Relaxed structures: PbSnSeTe

Biaxial strain was applied to PbSnSeTe in the (001) plane. Positive strain is tensile. Indices refer to the conventional cell of the ordered crystal (P4/mmm). The atoms and the rest of the lattice relaxed, so that the only stress is the imposed one.

PbSnSeTe (P4/mmm), -1% biaxial strain in the (001) plane, relaxed in PBEsol (Quantum ESPRESSO):
{"group": "P4/mmm", "cell": {"a": 4.36, "c": 6.203}, "sites": [["Pb", "1a", 0, 0, 0], ["Se", "1b", 0, 0, 0.5], ["Sn", "1d", 0.5, 0.5, 0.5], ["Te", "1c", 0.5, 0.5, 0]]}

PbSnSeTe (P4/mmm), -2% biaxial strain in the (001) plane, relaxed in PBEsol (Quantum ESPRESSO):
{"group": "P4/mmm", "cell": {"a": 4.316, "c": 6.209}, "sites": [["Pb", "1a", 0, 0, 0], ["Se", "1b", 0, 0, 0.5], ["Sn", "1d", 0.5, 0.5, 0.5], ["Te", "1c", 0.5, 0.5, 0]]}

PbSnSeTe (P4/mmm), -3% biaxial strain in the (001) plane, relaxed in PBEsol (Quantum ESPRESSO):
{"group": "P4/mmm", "cell": {"a": 4.272, "c": 6.215}, "sites": [["Pb", "1a", 0, 0, 0], ["Se", "1b", 0, 0, 0.5], ["Sn", "1d", 0.5, 0.5, 0.5], ["Te", "1c", 0.5, 0.5, 0]]}

PbSnSeTe (P4/mmm), -3% biaxial strain in the (001) plane, other dimensions held, relaxed in PBEsol (Quantum ESPRESSO):
{"group": "P4/mmm", "cell": {"a": 4.272, "c": 6.197}, "sites": [["Pb", "1a", 0, 0, 0], ["Se", "1b", 0, 0, 0.5], ["Sn", "1d", 0.5, 0.5, 0.5], ["Te", "1c", 0.5, 0.5, 0]]}
